Relaxed structures from a DFT study of Sb on Ta's site in SrBi2Ta2O9 (Cmc21)

They can include metastable forms and reference structures, such as a clean host or a free molecule. Learned potentials proposed many of the starting structures, and made any amorphous part.

A periodic cell (Bi16O72SbSr8Ta15, charge -1, net moment 1 μB), relaxed in HSE06:
112
Lattice="0 0 -11.1166 0 11.1055 -5.5583 12.5713 -2.7764 0" pbc="T T T"
O 10.447 8.416 -15.537
O 1.696 8.413 -15.388
O 6.251 8.472 -15.112
O 12.552 3.918 -14.108
O 8.652 4.587 -14.103
O 3.919 7.331 -14.1
Ta 10.485 4.18 -13.999
Ta 2.087 6.947 -14.007
Sr 0.013 9.708 -13.956
Bi 5.064 3.97 -13.461
Bi 7.553 6.751 -13.457
Bi 5.02 9.514 -13.438
O 10.446 2.691 -12.762
O 2.093 5.438 -12.784
O 10.46 8.242 -12.751
O 1.703 2.692 -12.611
O 10.891 5.492 -12.615
O 1.665 8.193 -12.583
O 6.299 2.655 -12.343
O 6.323 5.416 -12.333
O 6.267 8.187 -12.323
O 8.662 0.99 -11.352
O 12.55 1.65 -11.35
O 3.932 3.789 -11.314
O 8.655 6.569 -11.347
O 12.563 7.186 -11.301
O 3.937 9.287 -11.308
Sr 0.013 1.378 -11.19
Ta 10.506 1.384 -11.222
Ta 2.1 4.161 -11.24
Sr 12.57 4.155 -11.188
Ta 10.495 6.936 -11.221
Ta 2.098 9.707 -11.24
Bi 7.547 -1.198 -10.669
Bi 7.563 4.365 -10.683
Bi 5.037 7.138 -10.672
Bi 5.024 1.586 -10.621
O 2.149 0.134 -10.123
O 10.46 2.855 -9.972
O 2.09 5.656 -9.994
O 10.476 8.41 -9.969
O 1.63 2.904 -9.855
O 10.891 0.06 -9.843
O 10.875 5.606 -9.843
O 1.663 8.385 -9.831
O 6.312 2.931 -9.558
O 6.336 5.702 -9.556
O 6.319 0.134 -9.546
O 6.27 8.471 -9.546
O 12.542 -1.688 -8.556
O 8.655 -1.003 -8.556
O 4.082 1.852 -8.569
O 8.653 4.556 -8.551
O 3.919 7.322 -8.56
Sb 2.107 1.411 -8.466
O 12.554 3.911 -8.539
Ta 2.082 6.959 -8.459
Ta 10.497 -1.374 -8.435
Sr 12.568 1.412 -8.408
Ta 10.491 4.179 -8.436
Sr 0 9.728 -8.427
Bi 7.559 1.19 -7.882
Bi 5.041 3.945 -7.919
Bi 7.55 6.745 -7.896
Bi 5.04 9.53 -7.896
O 2.125 -0.287 -7.258
O 10.452 2.683 -7.199
O 2.079 5.486 -7.192
O 10.485 8.238 -7.201
O 10.898 -0.062 -7.06
O 10.889 5.487 -7.06
O 1.663 8.263 -7.073
O 1.579 2.79 -7.001
O 6.309 -0.14 -6.765
O 6.303 2.657 -6.756
O 6.33 5.427 -6.75
O 6.259 8.178 -6.771
O 8.653 0.983 -5.791
O 3.921 3.78 -5.794
O 8.66 6.561 -5.782
O 3.927 9.306 -5.808
O 0.001 9.964 -5.756
Ta 10.496 1.394 -5.655
O 12.529 1.678 -5.705
Ta 2.09 4.149 -5.675
Ta 10.497 6.941 -5.658
Ta 2.09 9.703 -5.685
Sr 12.57 -1.394 -5.628
Sr 0.014 6.942 -5.634
Bi 7.546 -1.192 -5.117
Bi 5.052 1.581 -5.12
Bi 7.545 4.369 -5.133
Bi 5.041 7.128 -5.134
O 2.109 0.113 -4.467
O 10.412 2.869 -4.41
O 2.083 5.661 -4.423
O 10.88 0.056 -4.283
O 1.687 2.859 -4.264
O 10.887 5.615 -4.286
O 6.32 0.148 -3.999
O 6.266 2.933 -4.001
O 6.313 5.695 -3.986
O 8.658 -1.016 -3
O 0.008 1.142 -2.989
O 3.931 1.761 -3.018
Ta 10.494 -1.375 -2.882
Ta 2.092 1.393 -2.898
Sr 0.011 4.177 -2.865
Bi 7.56 1.2 -2.314
O 2.106 -0.131 -1.713
O 10.895 -0.068 -1.506
O 6.338 -0.166 -1.227

A periodic cell (Bi16O72SbSr8Ta15, charge -2), relaxed in HSE06:
112
Lattice="0 0 -11.1166 0 11.1055 -5.5583 12.5713 -2.7764 0" pbc="T T T"
O 10.316 8.435 -15.568
O 1.709 8.439 -15.363
O 6.239 8.47 -15.102
O 12.528 3.914 -14.123
O 8.65 4.624 -14.076
O 3.913 7.334 -14.057
Ta 10.48 4.185 -13.993
Ta 2.082 6.935 -13.99
Sr 0.038 9.698 -13.932
Bi 5.094 3.991 -13.48
Bi 7.575 6.75 -13.453
Bi 4.986 9.477 -13.41
O 2.279 10.496 -12.905
O 10.437 2.692 -12.767
O 2.085 5.384 -12.814
O 10.38 8.231 -12.749
O 1.718 2.657 -12.596
O 10.893 5.49 -12.599
O 1.63 8.074 -12.509
O 6.342 2.677 -12.373
O 6.338 5.42 -12.334
O 6.271 8.18 -12.302
O 8.652 0.994 -11.374
O 12.535 1.634 -11.345
O 3.947 3.813 -11.32
O 8.661 6.575 -11.334
O 12.567 7.22 -11.336
Sr 0.016 1.398 -11.153
Ta 10.499 1.385 -11.211
Sr 12.542 4.13 -11.158
Ta 2.116 4.152 -11.239
Ta 10.506 6.94 -11.216
O 3.962 9.213 -11.222
Ta 2.119 9.679 -11.248
Bi 5.082 1.597 -10.663
Bi 7.615 4.381 -10.692
Bi 5.038 7.135 -10.66
Bi 7.569 -1.203 -10.624
O 2.223 0.177 -10.208
O 10.432 2.871 -9.982
O 2.084 5.65 -9.997
O 10.486 8.42 -9.975
O 10.844 0.087 -9.829
O 1.643 2.912 -9.849
O 10.881 5.619 -9.831
O 1.614 8.368 -9.805
O 6.312 0.142 -9.562
O 6.372 2.951 -9.598
O 6.37 5.698 -9.546
O 6.284 8.461 -9.527
O 4.184 1.915 -8.657
O 12.387 -1.739 -8.622
O 8.606 -0.976 -8.575
O 3.909 7.315 -8.555
Sb 2.235 1.411 -8.472
O 12.526 3.884 -8.532
O 8.66 4.582 -8.545
Ta 2.073 6.969 -8.459
Ta 10.495 -1.387 -8.41
Sr 12.56 1.407 -8.406
Ta 10.496 4.182 -8.416
Sr 12.569 6.96 -8.413
Bi 5.086 3.949 -7.967
Bi 7.578 1.157 -7.881
Bi 7.572 6.757 -7.904
Bi 5.05 9.541 -7.904
O 10.41 2.673 -7.204
O 2.056 5.526 -7.167
O 10.488 8.222 -7.216
O 1.635 8.267 -7.067
O 10.873 -0.064 -7.042
O 1.468 2.918 -6.952
O 10.9 5.48 -7.047
O 6.294 -0.137 -6.762
O 6.322 2.676 -6.767
O 6.253 8.172 -6.772
O 6.346 5.446 -6.742
O 8.637 0.963 -5.785
O 3.918 3.776 -5.819
O 8.664 6.537 -5.796
O 3.923 9.284 -5.822
Ta 2.096 4.162 -5.677
O 12.566 7.219 -5.726
Ta 2.096 9.712 -5.685
Sr 0.008 1.412 -5.616
Ta 10.486 1.413 -5.636
O 12.466 1.733 -5.63
Sr 0.024 6.96 -5.613
Ta 10.489 6.96 -5.641
Bi 7.56 4.377 -5.156
Bi 5.05 7.133 -5.154
Bi 7.549 -1.19 -5.127
Bi 5.062 1.591 -5.132
O 2.121 0.144 -4.535
O 10.324 2.895 -4.409
O 2.07 5.697 -4.418
O 10.859 0.068 -4.265
O 10.886 5.637 -4.27
O 1.692 2.883 -4.239
O 6.315 0.141 -4.009
O 6.274 2.938 -4.017
O 6.321 5.692 -3.985
O 8.659 -1.033 -3.001
O 0.011 1.145 -3.005
O 3.937 1.751 -3.033
Ta 10.496 -1.376 -2.878
Ta 2.1 1.387 -2.912
Sr 0.015 4.173 -2.856
Bi 7.581 1.186 -2.322
O 2.108 -0.163 -1.764
O 10.888 -0.08 -1.495
O 6.341 -0.157 -1.244

A periodic cell (Bi16O72SbSr8Ta15, charge +1, net moment 1 μB), relaxed in HSE06:
112
Lattice="0 0 -11.1166 0 11.1055 -5.5583 12.5713 -2.7764 0" pbc="T T T"
O 10.482 8.379 -15.493
O 1.693 8.377 -15.426
O 6.239 8.469 -15.114
O 8.644 4.517 -14.146
O 0.003 6.694 -14.114
O 3.919 7.327 -14.128
Ta 10.494 4.173 -14.023
Sr 12.558 6.937 -14.013
Ta 2.075 6.957 -14.023
Bi 7.512 6.763 -13.468
Bi 5.008 3.946 -13.431
Bi 5.005 9.523 -13.444
O 1.688 2.738 -12.651
O 10.485 2.726 -12.725
O 2.099 5.485 -12.746
O 10.879 5.515 -12.661
O 1.686 8.284 -12.654
O 10.494 8.284 -12.727
O 6.248 2.617 -12.294
O 6.305 5.402 -12.343
O 6.246 8.175 -12.338
O 8.657 1.004 -11.351
O 3.908 3.763 -11.35
Sr 12.559 -1.396 -11.25
O 0.007 4.409 -11.311
O 8.646 6.546 -11.343
O 3.92 9.317 -11.344
Ta 2.077 9.735 -11.261
O 0.004 9.959 -11.324
Ta 10.491 1.382 -11.24
Ta 2.074 4.169 -11.244
Sr 0 6.941 -11.226
Ta 10.487 6.933 -11.244
Bi 7.493 -1.22 -10.709
Bi 4.992 1.559 -10.681
Bi 7.525 4.398 -10.692
Bi 4.982 7.142 -10.68
O 2.186 0.095 -9.954
O 2.104 5.631 -9.967
O 10.89 0.022 -9.875
O 1.663 2.828 -9.861
O 10.487 2.819 -9.936
O 10.883 5.588 -9.884
O 1.688 8.394 -9.882
O 10.479 8.374 -9.944
O 6.303 0.146 -9.558
O 6.262 5.679 -9.558
O 6.256 8.443 -9.554
O 6.205 2.938 -9.521
O 8.652 4.557 -8.577
O 0.001 6.731 -8.55
O 3.912 7.356 -8.573
Ta 10.473 -1.368 -8.466
O 8.651 -1.018 -8.524
O 0.056 1.102 -8.549
Sb 2.021 1.429 -8.483
Sr 12.546 1.441 -8.47
O 3.92 1.879 -8.526
Ta 10.483 4.193 -8.463
Ta 2.064 6.983 -8.468
Sr 0.002 9.743 -8.455
Bi 7.576 1.132 -7.887
Bi 7.502 6.739 -7.924
Bi 4.988 9.493 -7.89
Bi 5.076 3.846 -7.841
O 2.14 -0.048 -7.187
O 10.496 2.732 -7.166
O 2.059 5.521 -7.194
O 10.511 8.291 -7.163
O 10.912 -0.031 -7.108
O 1.614 2.75 -7.092
O 10.892 5.532 -7.097
O 1.688 8.312 -7.087
O 6.321 -0.175 -6.762
O 6.266 5.361 -6.817
O 6.248 8.173 -6.772
O 6.298 2.57 -6.74
O 3.923 3.812 -5.961
O 8.664 0.983 -5.805
O 8.644 6.573 -5.808
O 3.916 9.323 -5.802
Sr 0 1.371 -5.666
Ta 10.487 1.377 -5.687
Ta 2.037 4.17 -5.715
O 0.021 4.421 -5.744
Ta 10.474 6.934 -5.686
Sr -0.001 6.952 -5.68
Ta 2.076 9.726 -5.67
O 0.016 9.97 -5.728
Bi 7.543 -1.249 -5.109
Bi 5.052 1.501 -5.077
Bi 7.545 4.33 -5.062
Bi 4.985 7.13 -5.1
O 2.103 0.067 -4.398
O 10.473 2.814 -4.389
O 2.13 5.614 -4.417
O 10.896 0.032 -4.328
O 1.753 2.834 -4.323
O 10.872 5.581 -4.326
O 6.32 0.114 -3.994
O 6.257 2.899 -3.978
O 6.297 5.694 -4.005
O 8.656 -1.011 -3.005
O 0.015 1.168 -2.997
O 3.941 1.743 -2.986
Ta 10.495 -1.368 -2.905
Ta 2.089 1.404 -2.9
Sr 0.008 4.172 -2.895
Bi 7.545 1.181 -2.307
O 2.09 -0.053 -1.617
O 10.891 -0.027 -1.542
O 6.292 -0.157 -1.203

A periodic cell (Bi16O72SbSr8Ta15, charge +2), relaxed in DD-RSH-CAM:
112
Lattice="0 0 -11.1166 0 11.1055 -5.5583 12.5713 -2.7764 0" pbc="T T T"
O 10.501 8.319 -15.446
O 1.673 8.367 -15.439
O 6.21 8.52 -15.107
O 3.9 7.294 -14.162
O 8.688 4.467 -14.129
O 0.009 6.721 -14.139
Ta 2.052 7.012 -14.082
Ta 10.522 4.133 -14.004
Sr 12.492 6.861 -14.02
Bi 5.081 4.051 -13.492
Bi 7.561 6.769 -13.371
Bi 4.997 9.481 -13.377
O 2.035 5.495 -12.784
O 10.67 2.713 -12.658
O 1.691 8.256 -12.654
O 10.509 8.276 -12.692
O 1.711 2.725 -12.628
O 10.883 5.494 -12.647
O 6.259 2.614 -12.438
O 6.369 5.378 -12.337
O 6.236 8.145 -12.321
O 3.941 3.794 -11.47
Ta 2.126 4.275 -11.363
O 0.043 9.953 -11.379
Sr 12.55 -1.408 -11.285
O 8.686 1.074 -11.335
O 8.687 6.572 -11.326
O 3.898 9.231 -11.307
Ta 10.485 1.339 -11.211
Sr 12.559 4.113 -11.214
Ta 10.515 6.914 -11.228
Ta 2.063 9.662 -11.184
O 0.148 4.217 -11.113
Bi 5.099 1.642 -10.903
Bi 7.46 -1.181 -10.65
Bi 7.546 4.378 -10.61
Bi 5 7.162 -10.601
O 2.174 5.655 -9.999
O 2.072 0.045 -9.893
O 10.857 -0.042 -9.864
O 10.584 2.774 -9.905
O 10.935 5.558 -9.886
O 10.551 8.331 -9.897
O 1.657 8.357 -9.852
O 2.024 2.835 -9.757
O 6.29 0.216 -9.581
O 6.165 2.967 -9.626
O 6.23 8.52 -9.553
O 6.353 5.721 -9.497
O 3.276 2.365 -9.143
O 0.008 1.076 -8.561
O 8.699 4.515 -8.586
O 3.904 7.356 -8.552
O 8.605 -1.084 -8.53
Ta 10.52 4.172 -8.453
O 0.042 6.69 -8.529
Ta 10.398 -1.392 -8.446
Sb 1.871 1.232 -8.361
Sr 12.54 1.404 -8.429
Ta 2.067 6.928 -8.444
Sr 12.569 6.965 -8.428
Bi 7.452 1.215 -7.911
Bi 5.08 4.145 -7.887
Bi 5.022 9.508 -7.881
Bi 7.581 6.797 -7.838
O 2.326 -0.12 -7.154
O 2.073 5.444 -7.21
O 10.873 -0.058 -7.109
O 1.601 2.618 -7.054
O 10.543 2.74 -7.134
O 10.906 5.52 -7.106
O 1.694 8.283 -7.07
O 10.513 8.302 -7.12
O 6.102 2.566 -6.913
O 6.303 -0.177 -6.785
O 6.377 5.417 -6.762
O 6.262 8.202 -6.766
O 8.654 1.026 -5.804
O 3.881 3.772 -5.83
O 0.005 4.351 -5.761
O 8.678 6.56 -5.81
O 3.89 9.337 -5.796
Ta 10.474 1.358 -5.69
Ta 2.057 4.132 -5.68
Sr 12.55 4.119 -5.686
Ta 10.516 6.92 -5.665
O 12.566 7.165 -5.736
Ta 2.074 9.716 -5.703
Sr 12.506 -1.404 -5.587
Bi 7.52 -1.174 -5.117
Bi 5.005 1.633 -5.087
Bi 5.043 7.141 -5.066
Bi 7.615 4.4 -5.045
O 2.057 0.017 -4.364
O 2.067 5.584 -4.419
O 10.864 0.003 -4.322
O 1.69 2.8 -4.301
O 10.516 2.755 -4.338
O 10.862 5.534 -4.325
O 6.261 2.963 -4.053
O 6.344 0.19 -4.007
O 6.381 5.74 -3.981
O 8.666 -1.018 -3.006
O 0.001 1.178 -2.95
O 3.905 1.762 -3.027
Ta 10.492 -1.383 -2.887
Ta 2.079 1.416 -2.897
Sr 12.553 1.385 -2.939
Bi 7.558 1.165 -2.402
O 2.057 -0.044 -1.581
O 10.898 -0.02 -1.531
O 6.328 -0.112 -1.23

A periodic cell (Bi16O72SbSr8Ta15), relaxed in DD-RSH-CAM:
112
Lattice="0 0 -11.1166 0 11.1055 -5.5583 12.5713 -2.7764 0" pbc="T T T"
O 10.534 8.368 -15.497
O 1.679 8.357 -15.447
O 6.213 8.52 -15.13
O 3.891 7.318 -14.15
O 8.683 4.545 -14.148
O 0.002 6.707 -14.11
Ta 10.511 4.175 -14.024
Ta 2.063 6.95 -14.028
Sr 0.001 9.72 -14.014
Bi 5.027 3.946 -13.407
Bi 7.54 6.738 -13.407
Bi 5.022 9.521 -13.407
O 1.676 2.743 -12.664
O 10.51 2.731 -12.725
O 2.068 5.505 -12.722
O 10.901 5.516 -12.669
O 1.677 8.289 -12.669
O 10.534 8.291 -12.732
O 6.219 2.584 -12.338
O 6.351 5.359 -12.344
O 6.22 8.141 -12.347
O 8.687 1.003 -11.363
O 3.889 3.781 -11.36
O 8.685 6.557 -11.377
O 3.896 9.331 -11.37
Sr 12.57 -1.408 -11.254
O 0.004 4.393 -11.326
Ta 2.066 9.722 -11.261
O 0.002 9.939 -11.325
Ta 10.515 1.379 -11.245
Ta 2.064 4.16 -11.247
Sr 0.009 6.93 -11.235
Ta 10.514 6.932 -11.247
Bi 7.515 -1.183 -10.647
Bi 4.969 1.582 -10.593
Bi 7.524 4.361 -10.628
Bi 5.021 7.154 -10.632
O 2.092 0.047 -9.948
O 10.911 0.017 -9.888
O 1.666 2.807 -9.879
O 10.518 2.808 -9.941
O 2.063 5.595 -9.944
O 10.896 5.579 -9.892
O 1.687 8.369 -9.895
O 10.51 8.364 -9.946
O 6.339 0.187 -9.56
O 6.198 2.953 -9.553
O 6.346 5.743 -9.568
O 6.224 8.52 -9.567
O 8.69 -1.027 -8.569
O 0.066 1.124 -8.55
O 3.898 1.762 -8.564
O 8.68 4.54 -8.586
O 0.005 6.723 -8.55
O 3.897 7.327 -8.588
Ta 10.497 -1.367 -8.468
Sb 2.023 1.408 -8.493
Sr 12.569 1.424 -8.46
Ta 10.51 4.183 -8.465
Ta 2.065 6.963 -8.468
Sr 0.011 9.734 -8.466
Bi 7.536 6.728 -7.853
Bi 5.02 9.508 -7.855
Bi 7.53 1.195 -7.845
Bi 4.998 3.954 -7.847
O 2.077 -0.045 -7.172
O 10.518 2.734 -7.172
O 2.066 5.521 -7.166
O 10.516 8.29 -7.165
O 10.916 -0.037 -7.119
O 1.647 2.749 -7.109
O 10.9 5.523 -7.109
O 1.681 8.305 -7.106
O 6.347 -0.188 -6.782
O 6.215 2.587 -6.785
O 6.345 5.362 -6.782
O 6.224 8.143 -6.785
O 8.687 1.005 -5.825
O 3.889 3.776 -5.809
O 0 4.4 -5.77
O 8.686 6.567 -5.805
O 3.894 9.335 -5.816
O 0.008 9.946 -5.766
Sr 0.003 1.366 -5.681
Ta 10.515 1.379 -5.688
Ta 2.058 4.146 -5.695
Sr 0.009 6.926 -5.682
Ta 10.514 6.931 -5.685
Ta 2.066 9.713 -5.684
Bi 7.548 -1.179 -5.068
Bi 5.026 1.592 -5.069
Bi 7.54 4.372 -5.072
Bi 5.019 7.143 -5.075
O 2.063 0.04 -4.386
O 10.507 2.808 -4.386
O 2.064 5.583 -4.389
O 10.902 0.026 -4.337
O 1.672 2.807 -4.328
O 10.901 5.578 -4.333
O 6.353 0.193 -4.006
O 6.221 2.968 -4.008
O 6.347 5.744 -4.005
O 8.685 -1.008 -3.031
O 0.001 1.157 -2.99
O 3.892 1.767 -3.032
Ta 10.512 -1.375 -2.908
Ta 2.063 1.402 -2.908
Sr 0.005 4.184 -2.904
Bi 7.538 1.193 -2.286
O 2.062 -0.04 -1.609
O 10.902 -0.033 -1.552
O 6.359 -0.205 -1.231

A periodic cell (Bi16O72SbSr8Ta15, charge -1, net moment 1 μB), relaxed in DD-RSH-CAM:
112
Lattice="0 0 -11.1166 0 11.1055 -5.5583 12.5713 -2.7764 0" pbc="T T T"
O 10.501 8.375 -15.502
O 1.678 8.377 -15.428
O 6.223 8.515 -15.116
O 12.553 3.926 -14.115
O 8.682 4.585 -14.121
O 3.891 7.324 -14.133
Ta 10.504 4.181 -14.003
Ta 2.065 6.942 -14.022
Sr 0.026 9.723 -13.982
Bi 5.066 3.971 -13.408
Bi 7.564 6.736 -13.404
Bi 5.028 9.509 -13.387
O 2.059 5.469 -12.761
O 10.48 2.733 -12.726
O 10.901 5.518 -12.651
O 10.522 8.286 -12.721
O 1.684 2.716 -12.647
O 1.661 8.222 -12.623
O 6.269 2.619 -12.348
O 6.357 5.381 -12.336
O 6.234 8.15 -12.334
O 8.687 1.003 -11.376
O 12.552 1.638 -11.356
O 8.685 6.58 -11.376
O 3.901 3.804 -11.349
Ta 2.077 4.16 -11.251
O 12.555 7.145 -11.284
O 3.906 9.294 -11.343
Sr 0.007 1.366 -11.223
Ta 10.526 1.383 -11.229
Sr 12.567 4.153 -11.214
Ta 10.522 6.931 -11.225
Ta 2.076 9.701 -11.243
Bi 7.553 -1.188 -10.608
Bi 5.039 1.596 -10.579
Bi 7.579 4.38 -10.622
Bi 5.043 7.149 -10.62
O 2.079 0.072 -10.058
O 2.054 5.61 -9.968
O 10.899 0.035 -9.88
O 10.494 2.813 -9.939
O 1.62 2.864 -9.89
O 10.87 5.575 -9.874
O 1.645 8.349 -9.857
O 10.509 8.367 -9.937
O 6.286 2.973 -9.573
O 6.379 5.748 -9.559
O 6.351 0.176 -9.55
O 6.233 8.518 -9.549
O 12.566 -1.652 -8.572
O 8.694 -1.013 -8.58
O 4.056 1.906 -8.607
O 8.675 4.544 -8.57
O 3.89 7.318 -8.585
Sb 2.073 1.431 -8.488
O 12.548 3.919 -8.543
Ta 2.062 6.958 -8.468
Ta 10.528 -1.37 -8.44
Sr 12.558 1.424 -8.439
Ta 10.508 4.178 -8.438
Sr 0 9.73 -8.45
Bi 5.035 3.928 -7.882
Bi 7.567 1.188 -7.819
Bi 7.557 6.74 -7.835
Bi 5.044 9.529 -7.838
O 2.016 -0.211 -7.18
O 10.481 2.72 -7.165
O 2.041 5.511 -7.174
O 10.52 8.279 -7.168
O 10.908 -0.036 -7.094
O 10.893 5.509 -7.093
O 1.657 8.278 -7.099
O 1.553 2.811 -7.045
O 6.348 -0.176 -6.771
O 6.27 2.62 -6.766
O 6.232 8.149 -6.775
O 6.377 5.395 -6.744
O 8.681 0.986 -5.813
O 3.884 3.778 -5.833
O 8.695 6.568 -5.798
O 12.57 7.168 -5.778
O 3.898 9.32 -5.825
Sr 0.009 1.356 -5.66
Ta 10.52 1.388 -5.657
O 12.526 1.667 -5.711
Ta 2.064 4.141 -5.694
Sr 0.011 6.93 -5.658
Ta 10.523 6.938 -5.66
Ta 2.068 9.696 -5.69
Bi 7.553 -1.183 -5.057
Bi 5.05 1.588 -5.064
Bi 7.543 4.381 -5.09
Bi 5.043 7.135 -5.077
O 2.074 0.048 -4.408
O 10.448 2.823 -4.375
O 2.048 5.62 -4.399
O 10.892 0.025 -4.319
O 1.678 2.824 -4.304
O 10.903 5.586 -4.319
O 6.354 0.19 -4
O 6.226 2.976 -4.011
O 6.346 5.735 -3.99
O 8.686 -1.029 -3.03
O 0.006 1.151 -3.003
O 3.901 1.756 -3.04
Ta 10.516 -1.378 -2.89
Ta 2.072 1.393 -2.902
Sr 0.011 4.181 -2.895
Bi 7.567 1.199 -2.259
O 2.066 -0.083 -1.661
O 10.9 -0.041 -1.543
O 6.374 -0.193 -1.226

A periodic cell (Bi16O72SbSr8Ta15, charge -2), relaxed in DD-RSH-CAM:
112
Lattice="0 0 -11.1166 0 11.1055 -5.5583 12.5713 -2.7764 0" pbc="T T T"
O 10.341 8.393 -15.537
O 1.693 8.422 -15.388
O 6.203 8.524 -15.1
O 12.529 3.923 -14.137
O 8.679 4.633 -14.099
O 3.884 7.339 -14.082
Ta 10.498 4.188 -13.995
Ta 2.06 6.934 -14.002
Sr 0.049 9.712 -13.944
Bi 5.098 3.993 -13.43
Bi 7.586 6.738 -13.401
Bi 4.976 9.466 -13.347
O 2.222 10.512 -12.86
O 2.049 5.409 -12.793
O 10.476 2.734 -12.733
O 10.427 8.271 -12.714
O 1.697 2.678 -12.625
O 10.907 5.515 -12.629
O 1.611 8.08 -12.533
O 6.312 2.636 -12.39
O 6.379 5.382 -12.341
O 6.235 8.138 -12.307
O 8.676 1.005 -11.395
O 3.917 3.822 -11.361
O 8.69 6.576 -11.357
O 12.541 1.618 -11.347
Ta 2.097 4.154 -11.254
O 12.564 7.198 -11.326
Sr 0.006 1.39 -11.18
Ta 10.515 1.383 -11.216
Sr 12.539 4.12 -11.177
Ta 10.531 6.935 -11.216
O 3.935 9.185 -11.245
Ta 2.096 9.665 -11.246
Bi 7.577 -1.195 -10.563
Bi 5.107 1.602 -10.649
Bi 7.634 4.4 -10.631
Bi 5.035 7.15 -10.612
O 2.178 0.148 -10.173
O 10.468 2.835 -9.954
O 2.053 5.609 -9.971
O 10.85 0.064 -9.863
O 1.646 2.876 -9.876
O 10.888 5.594 -9.856
O 10.516 8.38 -9.943
O 1.587 8.331 -9.822
O 6.357 0.192 -9.57
O 6.344 2.99 -9.617
O 6.411 5.738 -9.546
O 6.244 8.505 -9.531
O 4.15 1.96 -8.713
O 12.387 -1.724 -8.65
O 8.631 -0.981 -8.594
O 8.686 4.578 -8.566
O 3.878 7.317 -8.577
Sb 2.228 1.433 -8.515
O 12.525 3.885 -8.534
Ta 2.051 6.968 -8.464
Ta 10.517 -1.385 -8.41
Sr 12.555 1.409 -8.434
Ta 10.517 4.18 -8.417
Sr 12.568 6.967 -8.431
Bi 5.09 3.93 -7.929
Bi 7.569 6.747 -7.854
Bi 7.582 1.149 -7.823
Bi 5.057 9.534 -7.847
O 10.438 2.707 -7.17
O 10.522 8.26 -7.185
O 10.889 -0.039 -7.072
O 10.912 5.499 -7.076
O 2.02 5.555 -7.144
O 1.627 8.285 -7.089
O 1.446 2.948 -6.977
O 6.329 -0.181 -6.767
O 6.286 2.629 -6.78
O 6.218 8.134 -6.77
O 6.389 5.405 -6.745
O 3.885 3.774 -5.856
O 8.661 0.958 -5.802
O 8.692 6.529 -5.817
O 3.895 9.291 -5.838
Ta 2.072 4.158 -5.692
O 12.564 7.207 -5.732
Ta 2.075 9.709 -5.691
Sr 0.019 1.404 -5.645
Ta 10.505 1.409 -5.634
O 12.464 1.729 -5.626
Sr 0.026 6.952 -5.631
Ta 10.509 6.957 -5.64
Bi 7.549 -1.179 -5.075
Bi 5.056 1.604 -5.086
Bi 7.558 4.401 -5.107
Bi 5.046 7.152 -5.089
O 2.088 0.094 -4.493
O 10.351 2.855 -4.374
O 2.038 5.666 -4.394
O 10.873 0.039 -4.298
O 1.681 2.857 -4.272
O 10.9 5.612 -4.301
O 6.348 0.186 -4.015
O 6.228 2.987 -4.03
O 6.357 5.745 -3.992
O 3.908 1.752 -3.053
O 8.684 -1.038 -3.027
O 0.009 1.155 -3.019
Ta 10.515 -1.377 -2.884
Ta 2.079 1.389 -2.918
Sr 0.015 4.176 -2.882
Bi 7.597 1.181 -2.282
O 2.068 -0.127 -1.731
O 10.894 -0.054 -1.53
O 6.378 -0.184 -1.252
